Relaxed structures: CsYbCl3

A uniaxial stress strained CsYbCl3 along [110]. Positive strain is tensile. The atoms and the rest of the lattice relaxed, so that the only stress is the imposed one.

CsYbCl3 (Pm-3m), relaxed in PBEsol (VASP) (doubtful):
{"group": "Pm-3m", "cell": {"a": 5.292}, "sites": [["Cl", "3c", 0, 0.5, 0.5], ["Cs", "1a", 0, 0, 0], ["Yb", "1b", 0.5, 0.5, 0.5]]}

CsYbCl3 (Pm-3m), relaxed in SG4 (VASP):
{"group": "Pm-3m", "cell": {"a": 5.317}, "sites": [["Cl", "3c", 0, 0.5, 0.5], ["Cs", "1a", 0, 0, 0], ["Yb", "1b", 0.5, 0.5, 0.5]]}

CsYbCl3 (Pm-3m), relaxed in BLYP+D3(BJ) (our DFT code):
{"group": "Pm-3m", "cell": {"a": 5.416}, "sites": [["Cl", "3c", 0, 0.5, 0.5], ["Cs", "1a", 0, 0, 0], ["Yb", "1b", 0.5, 0.5, 0.5]]}

CsYbCl3 (Pm-3m), relaxed in r2SCAN (our DFT code):
{"group": "Pm-3m", "cell": {"a": 5.409}, "sites": [["Cl", "3c", 0, 0.5, 0.5], ["Cs", "1a", 0, 0, 0], ["Yb", "1b", 0.5, 0.5, 0.5]]}

CsYbCl3 (Pm-3m), +0.8% uniaxial strain along [110], relaxed in PBEsol (VASP) (doubtful):
{"group": "Cmmm", "cell": {"a": 7.451, "b": 7.544, "c": 5.289}, "sites": [["Cl", "2b", 0, 0.5, 0], ["Cl", "4f", 0.25, 0.25, 0.5], ["Cs", "2a", 0, 0, 0], ["Yb", "2c", 0, 0.5, 0.5]]}

CsYbCl3 (Pm-3m), +0.8% uniaxial strain along [110], relaxed in SG4 (VASP):
{"group": "Cmmm", "cell": {"a": 7.487, "b": 7.579, "c": 5.314}, "sites": [["Cl", "2b", 0, 0.5, 0], ["Cl", "4f", 0.25, 0.25, 0.5], ["Cs", "2a", 0, 0, 0], ["Yb", "2c", 0, 0.5, 0.5]]}

CsYbCl3 (Pm-3m), +0.8% uniaxial strain along [110], relaxed in r2SCAN (our DFT code):
{"group": "Cmmm", "cell": {"a": 7.618, "b": 7.711, "c": 5.406}, "sites": [["Cl", "2b", 0, 0.5, 0], ["Cl", "4f", 0.25, 0.25, 0.5], ["Cs", "2a", 0, 0, 0], ["Yb", "2c", 0, 0.5, 0.5]]}

CsYbCl3 (Pm-3m), +1.6% uniaxial strain along [110], relaxed in PBEsol (VASP) (doubtful):
{"group": "Cmmm", "cell": {"a": 7.419, "b": 7.604, "c": 5.287}, "sites": [["Cl", "2b", 0, 0.5, 0], ["Cl", "4f", 0.25, 0.25, 0.5], ["Cs", "2a", 0, 0, 0], ["Yb", "2c", 0, 0.5, 0.5]]}

CsYbCl3 (Pm-3m), +1.6% uniaxial strain along [110], relaxed in SG4 (VASP):
{"group": "Cmmm", "cell": {"a": 7.456, "b": 7.639, "c": 5.311}, "sites": [["Cl", "2b", 0, 0.5, 0], ["Cl", "4f", 0.25, 0.25, 0.5], ["Cs", "2a", 0, 0, 0], ["Yb", "2c", 0, 0.5, 0.5]]}

CsYbCl3 (Pm-3m), +1.6% uniaxial strain along [110], relaxed in r2SCAN (our DFT code):
{"group": "Cmmm", "cell": {"a": 7.587, "b": 7.773, "c": 5.403}, "sites": [["Cl", "2b", 0, 0.5, 0], ["Cl", "4f", 0.25, 0.25, 0.5], ["Cs", "2a", 0, 0, 0], ["Yb", "2c", 0, 0.5, 0.5]]}

CsYbCl3 (Pm-3m), +2.4% uniaxial strain along [110], relaxed in PBEsol (VASP) (doubtful):
{"group": "Cmmm", "cell": {"a": 7.388, "b": 7.664, "c": 5.284}, "sites": [["Cl", "2b", 0, 0.5, 0], ["Cl", "4f", 0.25, 0.25, 0.5], ["Cs", "2a", 0, 0, 0], ["Yb", "2c", 0, 0.5, 0.5]]}

CsYbCl3 (Pm-3m), +2.4% uniaxial strain along [110], relaxed in SG4 (VASP):
{"group": "Cmmm", "cell": {"a": 7.426, "b": 7.699, "c": 5.309}, "sites": [["Cl", "2b", 0, 0.5, 0], ["Cl", "4f", 0.25, 0.25, 0.5], ["Cs", "2a", 0, 0, 0], ["Yb", "2c", 0, 0.5, 0.5]]}

CsYbCl3 (Pm-3m), +2.4% uniaxial strain along [110], relaxed in BLYP+D3(BJ) (our DFT code):
{"group": "Cmmm", "cell": {"a": 7.565, "b": 7.844, "c": 5.408}, "sites": [["Cl", "2b", 0, 0.5, 0], ["Cl", "4f", 0.25, 0.25, 0.5], ["Cs", "2a", 0, 0, 0], ["Yb", "2c", 0, 0.5, 0.5]]}

CsYbCl3 (Pm-3m), +2.4% uniaxial strain along [110], relaxed in r2SCAN (our DFT code):
{"group": "Cmmm", "cell": {"a": 7.557, "b": 7.834, "c": 5.4}, "sites": [["Cl", "2b", 0, 0.5, 0], ["Cl", "4f", 0.25, 0.25, 0.5], ["Cs", "2a", 0, 0, 0], ["Yb", "2c", 0, 0.5, 0.5]]}

CsYbCl3 (Pm-3m), +2.4% uniaxial strain along [110], other dimensions held, relaxed in PBEsol (VASP) (doubtful):
{"group": "Cmmm", "cell": {"a": 7.484, "b": 7.664, "c": 5.292}, "sites": [["Cl", "2b", 0, 0.5, 0], ["Cl", "4f", 0.25, 0.25, 0.5], ["Cs", "2a", 0, 0, 0], ["Yb", "2c", 0, 0.5, 0.5]]}

CsYbCl3 (Pm-3m), +2.4% uniaxial strain along [110], other dimensions held, relaxed in SG4 (VASP):
{"group": "Cmmm", "cell": {"a": 7.519, "b": 7.699, "c": 5.317}, "sites": [["Cl", "2b", 0, 0.5, 0], ["Cl", "4f", 0.25, 0.25, 0.5], ["Cs", "2a", 0, 0, 0], ["Yb", "2c", 0, 0.5, 0.5]]}

CsYbCl3 (Pm-3m), +2.4% uniaxial strain along [110], other dimensions held, relaxed in r2SCAN (our DFT code):
{"group": "Cmmm", "cell": {"a": 7.65, "b": 7.834, "c": 5.41}, "sites": [["Cl", "2b", 0, 0.5, 0], ["Cl", "4f", 0.25, 0.25, 0.5], ["Cs", "2a", 0, 0, 0], ["Yb", "2c", 0, 0.5, 0.5]]}
